Relaxed structures: Ta4C3

One point defect at a time was put into Ta4C3: C vacancy (site 1 of 3); O interstitial. The perfect cell has 28 atoms. Its lattice was held, and the atoms relaxed.

Ta4C3 (R3m), relaxed in r2SCAN (VASP):
{"group": "R3m", "cell": {"a": 3.121, "c": 30.692}, "sites": [["C", "3a", 0, 0, 0.0043], ["C", "3a", 0, 0, 0.4976], ["C", "3a", 0, 0, 0.9152], ["Ta", "3a", 0, 0, 0.2055], ["Ta", "3a", 0, 0, 0.3755], ["Ta", "3a", 0, 0, 0.6266], ["Ta", "3a", 0, 0, 0.7902]]}

A neutral C vacancy (site 1 of 3) in Ta4C3 (R3m), 28-atom cell, relaxed in r2SCAN (VASP):
{"group": "R3m", "cell": {"a": 6.243, "c": 30.692}, "sites": [["C", "3a", 0, 0, 0.4137], ["C", "3a", 0, 0, 0.5039], ["C", "9b", 0, 0.5, 0.4151], ["C", "9b", 0.1668, 0.3336, 0.8376], ["C", "9b", 0.1677, 0.3353, 0.331], ["Ta", "3a", 0, 0, 0.126], ["Ta", "3a", 0, 0, 0.2908], ["Ta", "3a", 0, 0, 0.7049], ["Ta", "3a", 0, 0, 0.8757], ["Ta", "9b", 0.1671, 0.3342, 0.2095], ["Ta", "9b", 0.1675, 0.335, 0.4592], ["Ta", "9b", 0.1682, 0.3365, 0.6233], ["Ta", "9b", 0.1696, 0.3392, 0.0402]]}

A neutral O interstitial in Ta4C3 (R3m), 28-atom cell, relaxed in r2SCAN (VASP):
{"group": "R3m", "cell": {"a": 6.243, "c": 30.692}, "sites": [["C", "3a", 0, 0, 0.002], ["C", "3a", 0, 0, 0.4997], ["C", "3a", 0, 0, 0.9149], ["C", "9b", 0, 0.5, 0.915], ["C", "9b", 0.1677, 0.3353, 0.8306], ["C", "9b", 0.1684, 0.3368, 0.3375], ["O", "3a", 0, 0, 0.0863], ["Ta", "3a", 0, 0, 0.2066], ["Ta", "3a", 0, 0, 0.3759], ["Ta", "3a", 0, 0, 0.6257], ["Ta", "3a", 0, 0, 0.7893], ["Ta", "9b", 0.0012, 0.5006, 0.2057], ["Ta", "9b", 0.1675, 0.3351, 0.9591], ["Ta", "9b", 0.1682, 0.3364, 0.7088], ["Ta", "9b", 0.1726, 0.3451, 0.1241]]}

A neutral O interstitial in Ta4C3 (R3m), 28-atom cell, relaxed in PBE (VASP):
{"group": "R3m", "cell": {"a": 6.262, "c": 30.766}, "sites": [["C", "3a", 0, 0, 0.0018], ["C", "3a", 0, 0, 0.4995], ["C", "3a", 0, 0, 0.9151], ["C", "9b", 0, 0.5, 0.9152], ["C", "9b", 0.1674, 0.3348, 0.8305], ["C", "9b", 0.1681, 0.3362, 0.3372], ["O", "3a", 0, 0, 0.0858], ["Ta", "3a", 0, 0, 0.2066], ["Ta", "3a", 0, 0, 0.3758], ["Ta", "3a", 0, 0, 0.6258], ["Ta", "3a", 0, 0, 0.7896], ["Ta", "9b", 0.0011, 0.5006, 0.2059], ["Ta", "9b", 0.1675, 0.335, 0.9591], ["Ta", "9b", 0.1681, 0.3362, 0.7087], ["Ta", "9b", 0.1721, 0.3443, 0.1245]]}
